Relaxed structures: Ta3NbC4

In Ta3NbC4, every Nb atom was replaced by Ti or V. Each began in the structure of Ta3NbC4, and the atoms and the lattice relaxed within its symmetry.

Ta3NbC4 (C2/m), relaxed in PBE (VASP):
{"group": "C2/m", "cell": {"a": 10.508, "b": 3.167, "c": 5.488, "beta": 100.04}, "sites": [["C", "4i", 0.1255, 0.5, 0.8772], ["C", "4i", 0.1263, 0, 0.3734], ["Nb", "2d", 0, 0.5, 0.5], ["Ta", "2a", 0, 0, 0], ["Ta", "4i", 0.2488, 0, 0.7485]]}

Ta3TiC4 (C2/m), relaxed in PBE (VASP):
{"group": "C2/m", "cell": {"a": 10.425, "b": 3.146, "c": 5.444, "beta": 100.04}, "sites": [["C", "4i", 0.1236, 0, 0.3763], ["C", "4i", 0.1243, 0.5, 0.8725], ["Ta", "2a", 0, 0, 0], ["Ta", "4i", 0.2481, 0, 0.7468], ["Ti", "2d", 0, 0.5, 0.5]]}

Ta3VC4 (C2/m), held on the lattice of Ta3NbC4, spin-polarized, relaxed in PBE (VASP):
{"group": "C2/m", "cell": {"a": 10.508, "b": 3.167, "c": 5.488, "beta": 100.04}, "sites": [["C", "4i", 0.1225, 0, 0.3775], ["C", "4i", 0.1241, 0.5, 0.8711], ["Ta", "2a", 0, 0, 0], ["Ta", "4i", 0.2464, 0, 0.7439], ["V", "2d", 0, 0.5, 0.5]]}
